Relaxed structures from a DFT study of interstitial Ag in AlN (P63mc)

They can include metastable forms and reference structures, such as a clean host or a free molecule. Learned potentials proposed many of the starting structures, and made any amorphous part.

A periodic cell (AgAl32N32, charge +1), relaxed in r2SCAN:
65
Lattice="7.7677 2.6908 -4.9791 -1.5535 8.0724 -4.9791 7.7677 2.6908 4.9791" pbc="T T T"
N 7.795 9.865 -8.033
Al 3.132 8.971 -7.363
N 4.683 9.912 -7.44
Al 6.252 8.967 -7.322
N 7.8 6.326 -5.681
N 10.864 11.632 -5.679
N 9.386 8.947 -5.557
N 4.694 6.277 -5.547
N 3.065 8.929 -5.439
N 6.308 8.919 -5.423
Al 4.701 4.478 -4.982
Al 3.13 7.133 -4.961
Al 6.267 7.108 -4.956
Al 9.324 7.155 -4.972
Al 4.682 9.788 -5.049
Al 10.906 9.896 -4.972
Al 7.86 9.827 -4.947
Ag 7.218 3.035 -4.081
N 1.626 4.515 -3.089
N 10.823 4.492 -3.077
N 3.131 7.121 -3.088
N 6.262 7.101 -3.078
N 9.309 7.155 -3.069
N 12.325 7.25 -3.067
N 7.854 9.831 -3.091
N 10.898 9.909 -3.069
N 13.962 9.93 -3.078
N 4.712 4.471 -3.029
N 4.678 9.793 -2.984
Al 3.016 8.896 -2.624
Al 6.343 8.889 -2.623
Al 3.141 3.592 -2.484
Al 1.598 6.269 -2.466
Al 4.689 6.271 -2.485
Al 10.855 6.277 -2.457
Al 9.384 8.948 -2.487
Al 12.432 9.01 -2.457
N 7.753 4.465 -2.448
Al 7.792 6.28 -2.382
Al 9.357 3.577 -2.34
Al 6.12 3.655 -2.065
Al 0.034 1.838 -0.933
N 13.91 6.336 -0.919
Al 4.654 9.84 -0.927
N 1.606 0.868 -0.712
N 6.279 8.963 -0.71
N 3.109 3.577 -0.59
N 4.683 6.304 -0.59
N 10.907 6.274 -0.567
N 9.368 8.958 -0.601
N 7.795 6.359 -0.459
N 9.427 3.554 -0.441
N 6.18 3.621 -0.165
Al 7.858 4.528 -0.076
Al 3.069 1.795 0.012
Al 10.973 4.496 0.025
Al 6.206 7.231 0.011
Al 9.382 7.2 0.018
Al 7.825 9.849 -0.04
Al 4.55 4.563 0.071
N 10.976 4.505 1.902
N 7.852 4.529 1.994
Al 6.161 3.634 2.061
Al 9.469 3.539 2.353
Al 7.799 6.418 2.352

A periodic cell (AgAl32N32, charge +3, atomic moments summing to 1.5 μB), relaxed in r2SCAN:
65
Lattice="7.7677 2.6908 -4.9791 -1.5535 8.0724 -4.9791 7.7677 2.6908 4.9791" pbc="T T T"
N 7.775 9.879 -8.047
N 4.689 9.923 -7.567
Al 3.105 8.956 -7.411
Al 6.266 8.926 -7.317
N 7.791 6.353 -5.663
N 10.835 11.626 -5.662
N 4.702 6.273 -5.553
N 9.359 8.963 -5.569
N 3.106 8.959 -5.489
N 6.256 8.95 -5.438
Al 4.684 4.487 -4.959
Al 3.148 7.14 -4.986
Al 6.247 7.127 -4.953
Al 9.33 7.173 -4.977
Al 7.836 9.842 -4.953
Al 10.895 9.883 -4.977
Al 4.671 9.804 -4.927
Ag 7.437 2.904 -4.101
N 1.612 4.519 -3.109
N 10.838 4.494 -3.086
N 3.121 7.133 -3.11
N 6.248 7.125 -3.072
N 9.321 7.156 -3.08
N 12.357 7.232 -3.053
N 7.843 9.837 -3.088
N 10.904 9.898 -3.08
N 13.968 9.917 -3.086
N 4.706 4.474 -3.034
N 4.668 9.811 -2.937
Al 0.032 3.75 -2.6
N 7.746 4.455 -2.579
Al 2.998 8.885 -2.599
Al 6.344 8.9 -2.592
Al 3.129 3.598 -2.485
Al 1.603 6.266 -2.474
Al 4.676 6.277 -2.485
Al 10.863 6.279 -2.46
Al 9.391 8.944 -2.51
Al 12.435 9.002 -2.46
Al 7.791 6.311 -2.429
Al 9.4 3.588 -2.336
Al 6.102 3.666 -2.105
Al 0.034 1.881 -0.923
Al 4.617 9.816 -0.919
N 13.951 6.311 -0.774
N 1.585 0.872 -0.662
N 6.266 8.977 -0.663
N 3.108 3.59 -0.593
N 4.674 6.3 -0.593
N 10.915 6.269 -0.573
N 9.393 8.943 -0.625
N 9.372 3.584 -0.457
N 7.789 6.308 -0.506
N 6.197 3.611 -0.216
Al 7.887 9.813 -0.073
Al 3.087 1.816 0.005
Al 10.946 4.504 0.027
Al 6.198 7.206 0.006
Al 9.386 7.181 -0.006
Al 7.838 4.528 0.052
Al 4.562 4.557 0.065
N 10.947 4.503 1.907
N 7.832 4.529 2.045
Al 6.159 3.633 2.134
Al 9.459 3.532 2.386

A periodic cell (AgAl32N32, charge -1), relaxed in r2SCAN:
65
Lattice="7.7677 2.6908 -4.9791 -1.5535 8.0724 -4.9791 7.7677 2.6908 4.9791" pbc="T T T"
Ag 6.106 9.982 -8.188
Al 3.245 9.001 -7.429
Al 5.683 8.268 -6.816
N 10.82 11.63 -5.677
N 4.727 6.318 -5.572
N 9.344 8.967 -5.57
N 7.814 6.27 -5.539
N 3.039 8.994 -5.473
N 6.301 8.843 -5.192
Al 12.309 12.645 -5.202
Al 7.789 4.477 -4.978
Al 3.137 7.194 -4.964
Al 9.348 7.189 -4.967
Al 4.655 9.851 -4.983
Al 10.873 9.894 -4.985
Al 4.695 4.472 -4.935
Al 7.821 9.866 -4.935
Al 6.304 7.035 -4.745
N 5.599 2.26 -3.476
N 0.376 7.365 -3.206
N 1.568 4.492 -3.058
N 7.773 4.549 -3.06
N 10.878 4.587 -3.082
N 3.167 7.209 -3.082
N 9.336 7.195 -3.066
N 12.406 7.158 -3.105
N 14.016 9.679 -3.064
N 4.659 9.901 -3.061
N 10.85 9.866 -3.115
N 4.587 4.658 -3.047
N 7.805 9.888 -3.033
N 6.251 7.147 -2.924
Al 3.075 8.997 -2.565
Al 0.052 3.544 -2.472
Al 3.128 3.584 -2.496
Al 6.106 3.739 -2.491
Al 9.404 3.66 -2.461
Al 1.63 6.285 -2.483
Al 10.884 6.311 -2.458
Al 12.369 8.906 -2.538
Al 6.235 8.991 -2.533
Al 9.343 8.985 -2.496
Al 7.822 6.301 -2.411
Al 4.653 6.36 -2.401
N 14.009 6.391 -0.704
N 1.556 0.934 -0.613
N 3.117 3.616 -0.6
N 6.216 3.598 -0.591
N 9.343 3.584 -0.573
N 10.904 6.289 -0.561
N 9.396 8.947 -0.621
N 6.225 8.995 -0.614
N 4.672 6.306 -0.531
N 7.808 6.292 -0.543
Al 7.875 9.902 -0.081
Al 3.073 1.837 0.012
Al 4.654 4.498 -0.003
Al 7.793 4.486 -0.002
Al 6.239 7.206 0.037
Al 9.356 7.186 0.035
Al 10.921 4.489 0.062
N 7.8 4.469 1.869
N 10.844 4.476 1.94
Al 6.229 3.638 2.427
Al 9.333 3.6 2.493

A periodic cell (AgAl32N32, charge -3), relaxed in r2SCAN:
65
Lattice="7.7677 2.6908 -4.9791 -1.5535 8.0724 -4.9791 7.7677 2.6908 4.9791" pbc="T T T"
Ag 6.328 10.03 -8.237
Al 3.339 8.96 -7.372
Al 5.96 8.462 -6.735
N 10.828 11.631 -5.665
N 9.348 8.963 -5.553
N 4.648 6.237 -5.484
N 7.762 6.271 -5.534
N 2.976 8.964 -5.438
Al 12.372 12.618 -5.214
Al 7.728 9.818 -5.077
Al 7.768 4.456 -4.985
Al 9.316 7.183 -4.972
Al 4.585 9.809 -4.965
Al 10.875 9.894 -4.979
Al 4.666 4.438 -4.906
Al 3.065 7.17 -4.902
N 6.175 8.781 -4.856
Al 6.204 6.952 -4.708
N 5.735 2.162 -3.469
N 0.674 7.596 -3.514
N 1.557 4.508 -3.059
N 7.783 4.538 -3.062
N 9.319 7.193 -3.08
N 12.399 7.248 -3.063
N 14.008 9.718 -3.078
N 7.818 9.91 -3.076
N 10.862 9.882 -3.116
N 4.604 4.57 -3.012
N 10.889 4.658 -3.044
N 3.191 7.173 -3.026
N 4.593 9.943 -3.033
N 6.242 7.041 -2.884
Al 6.211 8.953 -2.732
Al 3.055 8.987 -2.553
Al 9.345 8.995 -2.557
Al 0.021 3.581 -2.475
Al 3.11 3.576 -2.464
Al 6.147 3.653 -2.48
Al 9.434 3.664 -2.462
Al 1.506 6.331 -2.486
Al 4.647 6.29 -2.373
Al 7.826 6.28 -2.405
Al 10.892 6.369 -2.44
Al 12.399 9.043 -2.439
N 1.517 0.994 -0.712
N 13.978 6.389 -0.692
N 9.393 8.903 -0.695
N 6.231 8.968 -0.725
N 3.096 3.602 -0.571
N 6.193 3.579 -0.569
N 9.35 3.605 -0.563
N 4.666 6.291 -0.517
N 7.806 6.277 -0.541
N 10.885 6.276 -0.547
Al 7.877 9.932 -0.255
Al 4.635 4.503 0.04
Al 7.776 4.477 -0.005
Al 6.233 7.217 0.018
Al 9.343 7.183 0.031
Al 3.022 1.794 0.056
Al 10.933 4.48 0.068
N 7.778 4.493 1.858
N 10.887 4.492 1.935
Al 9.341 3.623 2.42
Al 6.198 3.667 2.44

A periodic cell (AgAl32N32, charge -3, atomic moments summing to 1 μB), relaxed in r2SCAN:
65
Lattice="7.7677 2.6908 -4.9791 -1.5535 8.0724 -4.9791 7.7677 2.6908 4.9791" pbc="T T T"
Ag 4.767 9.831 -7.973
N 7.979 9.816 -7.989
Al 6.581 8.789 -7.253
N 10.839 11.544 -5.796
N 4.721 6.251 -5.531
N 7.861 6.252 -5.535
N 9.417 8.946 -5.535
N 3.044 8.893 -5.42
N 6.402 8.891 -5.393
Al 12.287 12.668 -5.294
Al 4.718 9.862 -5.221
Al 9.404 7.157 -4.98
Al 4.742 4.336 -4.86
Al 7.773 4.458 -4.929
Al -0.023 7.148 -4.899
Al 3.154 7.099 -4.941
Al 6.282 7.103 -4.91
Al 7.89 9.888 -4.91
Al 10.926 9.92 -4.928
N 4.679 9.885 -3.176
N 1.701 4.429 -3.051
N 10.855 4.525 -3.095
N 3.177 7.178 -3.095
N 9.351 7.187 -3.093
N 12.409 7.217 -3.095
N 7.856 4.608 -3.029
N 6.282 7.204 -3.036
N 7.802 9.838 -3.036
N 10.836 9.771 -3.027
N 14.156 9.754 -3.01
N 4.728 4.782 -2.897
Al 3.38 3.461 -2.586
Al 3.096 8.978 -2.645
Al 6.226 8.992 -2.558
Al 10.891 6.299 -2.479
Al 0.162 3.504 -2.448
Al 9.359 3.571 -2.439
Al 1.733 6.224 -2.447
Al 7.832 6.355 -2.436
Al 4.712 6.464 -2.367
Al 9.311 8.918 -2.435
Al 12.487 8.99 -2.44
Al 6.257 3.933 -2.321
Al 10.62 11.491 -2.318
N 14.09 6.412 -0.818
N 6.243 8.983 -0.677
N 3.19 3.57 -0.604
N 9.401 3.593 -0.552
N 7.804 6.326 -0.55
N 10.838 6.329 -0.64
N 1.533 0.855 -0.482
N 4.712 6.361 -0.482
N 9.324 8.958 -0.55
N 6.275 3.723 -0.443
Al 3.084 1.798 0.018
Al 4.672 4.546 0.018
Al 7.882 4.527 0.037
Al 9.369 7.177 0.04
Al 11.071 4.534 0.121
Al 6.251 7.253 0.079
N 12.537 5.35 0.935
N 7.826 4.468 1.884
N 10.677 4.322 2.082
Al 6.227 3.637 2.333
Al 9.212 3.494 2.612

A periodic cell (AgAl32N32, charge -2, atomic moments summing to 0.5 μB), relaxed in r2SCAN:
65
Lattice="7.7677 2.6908 -4.9791 -1.5535 8.0724 -4.9791 7.7677 2.6908 4.9791" pbc="T T T"
Ag 6.213 10.056 -8.233
Al 3.278 8.972 -7.41
Al 5.82 8.412 -6.809
N 10.819 11.623 -5.681
N 9.318 8.966 -5.582
N 4.684 6.246 -5.512
N 7.787 6.263 -5.537
N 3.013 8.979 -5.457
Al 12.339 12.626 -5.217
Al 7.777 4.457 -4.978
Al 9.321 7.185 -4.971
N 6.238 8.808 -5.027
Al 4.622 9.837 -4.97
Al 7.776 9.851 -4.961
Al 10.864 9.89 -4.991
Al 4.683 4.432 -4.91
Al 3.12 7.176 -4.945
Al 6.244 6.987 -4.74
N 5.637 2.214 -3.492
N 0.538 7.477 -3.359
N 1.565 4.498 -3.058
N 7.777 4.544 -3.054
N 10.888 4.626 -3.068
N 3.198 7.194 -3.065
N 9.325 7.194 -3.074
N 12.401 7.218 -3.08
N 14.021 9.709 -3.063
N 10.843 9.866 -3.127
N 4.597 4.608 -3.017
N 4.63 9.922 -3.046
N 7.809 9.895 -3.042
N 6.248 7.093 -2.911
Al 3.066 8.992 -2.565
Al 6.221 8.966 -2.621
Al 0.038 3.558 -2.471
Al 3.12 3.577 -2.477
Al 6.121 3.681 -2.472
Al 9.425 3.666 -2.46
Al 1.615 6.305 -2.502
Al 9.345 8.984 -2.519
Al 12.387 8.995 -2.469
Al 4.66 6.321 -2.388
Al 7.822 6.291 -2.408
Al 10.892 6.344 -2.45
N 1.544 0.964 -0.659
N 13.995 6.385 -0.704
N 9.399 8.922 -0.654
N 6.232 8.977 -0.672
N 3.103 3.618 -0.584
N 6.197 3.596 -0.566
N 9.343 3.584 -0.569
N 10.891 6.272 -0.555
N 4.666 6.305 -0.524
N 7.806 6.283 -0.541
Al 7.883 9.918 -0.165
Al 3.054 1.827 0.027
Al 4.64 4.511 0.025
Al 7.783 4.481 -0.003
Al 6.236 7.213 0.035
Al 9.351 7.179 0.033
Al 10.93 4.479 0.068
N 7.79 4.48 1.864
N 10.859 4.48 1.941
Al 6.209 3.658 2.432
Al 9.333 3.612 2.465

A periodic cell (AgAl32N32, atomic moments summing to 0.5 μB), relaxed in r2SCAN:
65
Lattice="7.7677 2.6908 -4.9791 -1.5535 8.0724 -4.9791 7.7677 2.6908 4.9791" pbc="T T T"
Ag 6.237 9.982 -8.114
Al 3.092 8.961 -7.441
Al 5.608 8.237 -6.86
N 4.727 6.34 -5.594
N 9.325 8.971 -5.576
N 10.828 11.65 -5.634
N 7.796 6.287 -5.548
N 3.078 9.001 -5.51
N 6.227 8.893 -5.287
Al 12.332 12.615 -5.113
Al 4.679 4.517 -4.965
Al 7.79 4.496 -4.982
Al 3.139 7.199 -4.965
Al 9.344 7.189 -4.979
Al 7.792 9.874 -4.964
Al 10.864 9.887 -4.997
Al 4.636 9.898 -4.909
Al 6.295 7.077 -4.768
N 5.774 2.082 -3.286
N 0.455 7.403 -3.231
N 1.562 4.499 -3.068
N 7.781 4.534 -3.068
N 4.615 4.606 -3.073
N 10.913 4.59 -3.085
N 12.412 7.146 -3.099
N 3.196 7.204 -3.082
N 9.333 7.183 -3.08
N 13.982 9.693 -3.086
N 7.783 9.883 -3.057
N 10.833 9.852 -3.124
N 4.661 9.904 -3.026
N 6.255 7.165 -2.944
Al 12.349 8.882 -2.56
Al 0.033 3.568 -2.478
Al 3.117 3.594 -2.502
Al 6.128 3.713 -2.474
Al 9.434 3.687 -2.464
Al 1.651 6.286 -2.485
Al 10.883 6.312 -2.466
Al 3.091 8.99 -2.528
Al 6.227 8.996 -2.491
Al 9.323 8.967 -2.514
Al 4.673 6.332 -2.419
Al 7.818 6.295 -2.425
N 1.562 0.942 -0.624
N 3.118 3.615 -0.61
N 6.216 3.603 -0.58
N 9.332 3.598 -0.581
N 7.801 6.294 -0.552
N 10.901 6.299 -0.569
N 13.992 6.355 -0.634
N 6.234 9.007 -0.584
N 9.405 8.951 -0.639
N 4.668 6.3 -0.545
Al 7.902 9.909 -0.097
Al 3.089 1.84 0.01
Al 4.654 4.496 -0.001
Al 7.78 4.497 0.008
Al 10.889 4.497 0.031
Al 6.234 7.204 0.02
Al 9.349 7.192 0.024
N 7.778 4.482 1.888
N 10.838 4.488 1.912
Al 6.222 3.633 2.476
Al 9.316 3.605 2.478

A periodic cell (AgAl32N32, charge +2, atomic moments summing to 0.8 μB), relaxed in r2SCAN:
65
Lattice="7.7677 2.6908 -4.9791 -1.5535 8.0724 -4.9791 7.7677 2.6908 4.9791" pbc="T T T"
N 7.812 9.856 -8.022
N 4.701 9.931 -7.527
Al 3.128 8.972 -7.399
Al 6.271 8.953 -7.317
N 7.793 6.341 -5.671
N 10.848 11.631 -5.669
N 4.699 6.275 -5.551
N 9.378 8.952 -5.556
N 3.092 8.95 -5.475
N 6.28 8.938 -5.429
Al 4.699 4.479 -4.977
Al 3.142 7.138 -4.977
Al 6.255 7.122 -4.954
Al 9.327 7.162 -4.973
Al 4.679 9.8 -4.962
Al 10.903 9.891 -4.973
Al 7.85 9.833 -4.947
Ag 7.34 2.962 -4.092
N 1.623 4.513 -3.102
N 10.83 4.49 -3.08
N 3.132 7.126 -3.103
N 6.257 7.117 -3.072
N 9.312 7.153 -3.073
N 12.325 7.25 -3.072
N 7.847 9.835 -3.085
N 10.902 9.909 -3.074
N 13.967 9.926 -3.081
N 4.713 4.47 -3.034
N 4.67 9.8 -2.961
Al 0.034 3.745 -2.611
Al 3.003 8.884 -2.608
Al 6.343 8.897 -2.599
Al 3.137 3.594 -2.487
N 7.746 4.441 -2.537
Al 1.611 6.262 -2.465
Al 4.685 6.273 -2.488
Al 10.857 6.277 -2.46
Al 9.388 8.946 -2.5
Al 12.433 9.008 -2.46
Al 7.79 6.282 -2.417
Al 9.378 3.569 -2.335
Al 6.113 3.661 -2.078
Al 0.017 1.862 -0.943
N 13.916 6.331 -0.886
Al 4.626 9.84 -0.938
N 1.581 0.87 -0.669
N 6.265 8.981 -0.669
N 3.107 3.582 -0.595
N 4.679 6.304 -0.596
N 10.911 6.271 -0.571
N 9.38 8.952 -0.614
N 7.791 6.326 -0.493
N 9.396 3.569 -0.446
N 6.187 3.617 -0.185
Al 3.078 1.807 0.009
Al 7.847 4.524 0.013
Al 10.955 4.499 0.026
Al 6.202 7.217 0.009
Al 9.384 7.188 0.002
Al 7.862 9.826 -0.033
Al 4.552 4.562 0.065
N 10.959 4.501 1.908
N 7.842 4.532 2.018
Al 6.143 3.643 2.108
Al 9.461 3.534 2.379

A periodic cell (AgAl32N32, charge +3, atomic moments summing to 1.5 μB), relaxed in r2SCAN:
65
Lattice="7.7677 2.6908 -4.9791 -1.5535 8.0724 -4.9791 7.7677 2.6908 4.9791" pbc="T T T"
N 4.651 9.874 -8.026
N 7.761 9.852 -8.021
Al 3.127 8.952 -7.429
Al 6.195 8.969 -7.442
N 4.661 6.294 -5.542
N 9.315 8.933 -5.526
N 3.106 8.967 -5.536
N 6.197 8.957 -5.541
N 10.889 11.649 -5.537
Al 4.698 4.509 -4.966
Al 7.764 9.815 -4.966
N 7.744 6.29 -4.91
Al -0.02 7.165 -4.927
Al 3.112 7.193 -4.933
Al 6.136 7.218 -4.872
Al 4.645 9.849 -4.931
Al 10.846 9.874 -4.943
Al 12.404 12.575 -4.942
Al 7.701 4.383 -4.699
Al 9.375 7.279 -4.701
N 13.892 9.916 -3.166
N 1.582 4.493 -3.148
N 4.727 4.508 -3.073
N 7.778 9.793 -3.074
N 10.887 4.474 -3.036
N 3.092 7.166 -3.047
N 12.438 7.181 -3.04
N 4.658 9.876 -3.045
N 10.863 9.865 -3.048
N 6.185 7.19 -2.942
N 7.783 4.436 -2.838
N 9.368 7.184 -2.84
Al 3.242 3.602 -2.559
Al 4.621 6.271 -2.46
Al 7.756 6.282 -2.458
Al 6.2 9.003 -2.459
Al 12.418 8.98 -2.465
Al 6.191 3.548 -2.411
Al 9.385 3.544 -2.416
Al 10.94 6.242 -2.418
Al 1.547 6.279 -2.446
Al 3.122 8.955 -2.447
Al 9.343 9.007 -2.411
Ag 1.085 2.96 -1.612
N 1.523 0.931 -0.559
N 3.063 3.592 -0.561
N 4.592 6.254 -0.585
N 6.198 9.035 -0.583
N 9.373 3.542 -0.534
N 6.161 3.561 -0.535
N 10.937 6.252 -0.536
N 14.006 6.299 -0.547
N 9.316 9.021 -0.536
N 7.738 6.292 -0.431
Al 7.778 4.372 -0.159
Al 9.421 7.217 -0.156
Al 6.041 7.271 -0.116
Al 10.91 4.462 0.035
Al 3.144 1.77 0.068
Al 4.656 4.503 0.054
Al 7.648 6.345 1.49
N 7.775 4.451 1.83
N 10.891 4.474 1.933
Al 9.375 3.459 2.419
Al 6.21 3.586 2.533

A periodic cell (AgAl32N32, charge +1), relaxed in r2SCAN:
65
Lattice="7.7677 2.6908 -4.9791 -1.5535 8.0724 -4.9791 7.7677 2.6908 4.9791" pbc="T T T"
N 7.704 9.866 -8.209
N 4.651 9.862 -8.029
Al 6.211 8.96 -7.457
Al 3.107 9.011 -7.413
Ag 9.274 9.813 -6.549
N 4.722 6.222 -5.541
N 7.781 6.289 -5.545
N 3.09 9.016 -5.547
N 6.203 8.967 -5.529
N 10.864 11.593 -5.526
Al 3.198 7.21 -5.174
Al 7.729 4.489 -4.967
Al 4.639 9.871 -4.956
Al 4.661 4.446 -4.937
Al 6.225 7.167 -4.946
Al 12.394 12.544 -4.939
Al 9.308 7.094 -4.809
N 9.3 8.92 -4.704
Al 10.961 9.849 -4.714
Al 7.637 9.863 -4.711
Al 1.537 6.143 -3.572
N 1.541 4.363 -3.242
N 3.129 7.162 -3.229
N 10.858 4.445 -3.064
N 7.711 4.464 -3.077
N 6.179 7.159 -3.054
N 12.419 7.154 -3.069
N 4.636 9.859 -3.063
N 4.63 4.464 -3.044
N 13.992 9.857 -3.049
N 9.303 7.042 -2.878
N 7.66 9.892 -2.832
N 10.953 9.884 -2.833
Al 9.306 8.932 -2.657
Al 0.011 3.59 -2.48
Al 3.07 3.581 -2.482
Al 6.181 3.57 -2.46
Al 9.258 3.598 -2.519
Al 7.688 6.222 -2.455
Al 10.915 6.213 -2.458
Al 4.614 6.255 -2.474
Al 3.112 8.953 -2.513
Al 6.125 8.923 -2.422
Al 12.496 8.918 -2.427
N 1.528 0.952 -0.569
N 3.062 3.59 -0.569
N 6.18 3.571 -0.568
N 7.678 6.207 -0.59
N 10.931 6.194 -0.59
N 4.621 6.265 -0.551
N 13.972 6.251 -0.569
N 6.13 8.918 -0.559
N 9.279 3.552 -0.545
N 9.307 8.921 -0.493
Al 9.306 6.977 -0.218
Al 7.646 9.91 -0.193
Al 3.086 1.797 0.024
Al 10.867 4.436 0.042
Al 4.628 4.466 0.013
Al 7.713 4.452 0.041
Al 6.187 7.145 0.038
N 7.733 4.482 1.93
N 10.862 4.461 1.93
Al 6.202 3.57 2.517
Al 9.288 3.64 2.542

A periodic cell (AgAl32N32, charge -1), relaxed in r2SCAN:
65
Lattice="7.7677 2.6908 -4.9791 -1.5535 8.0724 -4.9791 7.7677 2.6908 4.9791" pbc="T T T"
N 4.853 9.921 -8.489
N 7.763 9.865 -8.108
Al 6.156 8.999 -7.555
N 7.713 6.306 -5.602
N 4.586 6.352 -5.615
N 6.149 8.998 -5.592
N 9.214 8.956 -5.62
N 10.842 11.678 -5.582
Al 12.547 12.635 -5.357
Al 10.848 9.759 -5.242
Al 7.695 4.522 -5.001
Al 6.159 7.201 -5.037
Al 9.24 7.207 -4.993
Al 7.719 9.884 -5.019
Al 3.077 7.152 -4.814
Al 4.711 9.899 -4.75
N 3.05 8.956 -4.529
Al 10.839 11.743 -3.587
N 10.85 9.839 -3.346
N 4.626 4.496 -3.157
N 1.527 4.471 -3.11
N 7.657 4.501 -3.113
N 6.182 7.183 -3.146
N 9.237 7.246 -3.105
N 12.378 7.225 -3.119
N 7.766 9.907 -3.128
N 13.957 9.882 -3.106
N 3.085 7.043 -2.875
N 10.69 4.579 -2.838
N 4.752 9.945 -2.841
Al 3.121 3.49 -2.572
Al 6.097 3.469 -2.563
Al 3.065 8.963 -2.644
Al 12.356 9.05 -2.558
Al 9.157 3.562 -2.522
Al 1.484 6.225 -2.498
Al 4.691 6.226 -2.507
Al 7.726 6.283 -2.521
Al 10.801 6.41 -2.518
Al 6.293 8.945 -2.522
Al 9.338 9.059 -2.55
Ag 4.605 1.614 -1.487
N 9.167 3.538 -0.688
N 10.835 6.411 -0.673
N 13.927 6.403 -0.676
N 6.314 8.913 -0.688
N 1.506 0.938 -0.602
N 3.022 3.611 -0.55
N 6.19 3.585 -0.553
N 4.712 6.245 -0.641
N 7.764 6.291 -0.626
N 9.339 9.033 -0.622
Al 10.689 4.57 -0.379
Al 12.382 7.233 -0.054
Al 4.624 4.481 -0.022
Al 7.731 4.511 -0.019
Al 6.216 7.175 -0.024
Al 9.293 7.219 -0.023
Al 7.766 9.889 -0.037
Al 2.954 1.84 0.235
N 10.618 4.546 1.468
N 7.726 4.531 1.868
Al 9.305 3.638 2.407
Al 6.181 3.706 2.461
Al 7.744 6.3 2.461

A periodic cell (AgAl32N32, charge +3, atomic moments summing to 1.5 μB), relaxed in r2SCAN:
65
Lattice="7.7677 2.6908 -4.9791 -1.5535 8.0724 -4.9791 7.7677 2.6908 4.9791" pbc="T T T"
N 7.719 9.858 -8.134
N 4.646 9.843 -8.032
Al 6.19 8.926 -7.434
Al 3.101 8.994 -7.407
Ag 9.295 10.199 -6.599
N 7.758 6.271 -5.554
N 4.693 6.224 -5.524
N 6.205 8.947 -5.53
N 3.094 8.995 -5.528
N 10.846 11.567 -5.549
Al 3.181 7.203 -5.148
Al 7.706 4.482 -4.985
Al 4.655 9.868 -4.975
Al 4.652 4.44 -4.94
Al 9.301 7.066 -4.881
Al 6.212 7.151 -4.942
N 9.3 8.922 -4.918
Al 12.412 12.535 -4.937
Al 7.621 9.823 -4.713
Al 10.985 9.811 -4.709
Al 1.534 6.121 -3.495
N 1.539 4.361 -3.183
N 3.11 7.165 -3.155
N 4.617 4.46 -3.051
N 7.676 4.49 -3.099
N 10.853 4.462 -3.074
N 12.423 7.149 -3.066
N 4.69 9.877 -3.082
N 9.296 7.112 -2.953
N 6.164 7.166 -3.049
N 13.984 9.84 -3.05
N 7.715 9.858 -2.851
N 10.909 9.851 -2.847
Al 9.205 3.67 -2.577
Al 3.169 9.038 -2.576
Al 3.083 3.565 -2.468
Al 6.164 3.568 -2.473
Al 7.684 6.248 -2.477
Al 10.902 6.243 -2.473
Al 9.309 8.926 -2.47
Al 4.636 6.232 -2.449
Al 6.149 8.92 -2.417
Al 12.486 8.908 -2.422
N 1.521 0.931 -0.555
N 9.305 3.516 -0.57
N 3.076 3.577 -0.569
N 6.187 3.56 -0.584
N 7.706 6.197 -0.603
N 10.907 6.2 -0.597
N 13.954 6.23 -0.578
N 4.629 6.249 -0.545
N 6.153 8.914 -0.54
N 9.303 8.905 -0.44
Al 7.66 9.904 -0.165
Al 9.303 6.956 -0.134
Al 3.085 1.794 0.009
Al 4.64 4.449 0.017
Al 7.703 4.44 0.028
Al 6.196 7.125 0.04
Al 10.867 4.464 0.063
N 7.754 4.465 1.916
N 10.865 4.451 1.935
Al 6.211 3.578 2.509
Al 9.298 3.622 2.544
Al 7.763 6.258 2.504

A periodic cell (AgAl32N32, charge -3), relaxed in r2SCAN:
65
Lattice="7.7677 2.6908 -4.9791 -1.5535 8.0724 -4.9791 7.7677 2.6908 4.9791" pbc="T T T"
N 4.842 10.008 -8.677
N 7.681 9.806 -8.049
Al 5.94 9.022 -7.457
Ag 3.038 9.132 -6.594
N 10.863 11.663 -5.684
N 4.584 6.347 -5.553
N 7.715 6.303 -5.568
N 9.229 8.968 -5.599
Al 12.577 12.67 -5.536
N 6.237 8.983 -5.446
Al 10.859 9.766 -5.245
Al 6.171 7.197 -4.988
Al 9.232 7.227 -4.964
Al 7.759 9.926 -4.978
Al 7.631 4.516 -4.94
Al -0.06 7.169 -4.95
Al 4.661 9.885 -4.905
Al 3.065 7.133 -4.748
N 3.038 8.958 -4.509
Al 10.858 11.886 -3.776
N 10.854 9.857 -3.35
N 4.611 4.429 -3.102
N 1.538 4.457 -3.074
N 7.602 4.52 -3.056
N 6.171 7.162 -3.109
N 9.211 7.281 -3.084
N 12.398 7.271 -3.117
N 13.95 9.896 -3.078
N 7.809 9.966 -3.095
N 3.07 7.014 -2.851
N 10.686 4.593 -2.833
N 4.753 9.965 -2.846
Al 3.071 8.968 -2.672
Al 9.13 3.548 -2.593
Al 10.807 6.444 -2.585
Al 6.316 8.97 -2.585
Al 3.117 3.384 -2.507
Al 6.087 3.39 -2.494
Al -0.017 3.608 -2.489
Al 1.442 6.212 -2.471
Al 4.684 6.188 -2.488
Al 7.718 6.29 -2.474
Al 9.341 9.107 -2.5
Al 12.354 9.089 -2.515
N 9.159 3.534 -0.744
N 10.832 6.475 -0.748
N 13.897 6.458 -0.736
N 6.327 8.885 -0.74
Al 10.683 4.602 -0.589
N 4.72 6.258 -0.633
N 7.774 6.293 -0.583
N 9.321 9.031 -0.557
N 6.197 3.63 -0.496
N 3.032 3.67 -0.486
N 1.38 0.893 -0.413
Al 4.634 4.508 -0.001
Al 7.775 4.504 0.018
Al 6.219 7.188 -0.002
Al 9.311 7.205 0.01
Al 12.367 7.207 -0.031
Al 2.972 1.82 0.057
N 10.689 4.632 1.24
N 7.826 4.534 1.902
Al 6.225 3.742 2.408
Al 9.557 3.699 2.509
